Relaxed structures: MnSnO3

Hydrostatic pressure was applied to MnSnO3. The atoms and the lattice relaxed at each pressure.

MnSnO3 (R-3), at 3 GPa, spin-polarized, relaxed in PBEsol (GPAW):
{"group": "R-3", "cell": {"a": 5.336, "c": 14.283}, "sites": [["Mn", "6c", 0, 0, 0.3624], ["O", "18f", 0.0133, 0.7063, 0.7524], ["Sn", "6c", 0, 0, 0.1501]]}

MnSnO3 (R-3), at 6 GPa, spin-polarized, relaxed in PBEsol (GPAW):
{"group": "R-3", "cell": {"a": 5.317, "c": 14.134}, "sites": [["Mn", "6c", 0, 0, 0.3628], ["O", "18f", 0.0132, 0.7066, 0.7519], ["Sn", "6c", 0, 0, 0.1496]]}

MnSnO3 (R-3), at 9 GPa, spin-polarized, relaxed in PBEsol (GPAW):
{"group": "R-3", "cell": {"a": 5.301, "c": 13.986}, "sites": [["Mn", "6c", 0, 0, 0.3635], ["O", "18f", 0.0131, 0.7071, 0.7515], ["Sn", "6c", 0, 0, 0.149]]}

MnSnO3 (R-3), at 12 GPa, spin-polarized, relaxed in PBEsol (GPAW):
{"group": "R-3", "cell": {"a": 5.287, "c": 13.841}, "sites": [["Mn", "6c", 0, 0, 0.3643], ["O", "18f", 0.0132, 0.7076, 0.751], ["Sn", "6c", 0, 0, 0.1486]]}
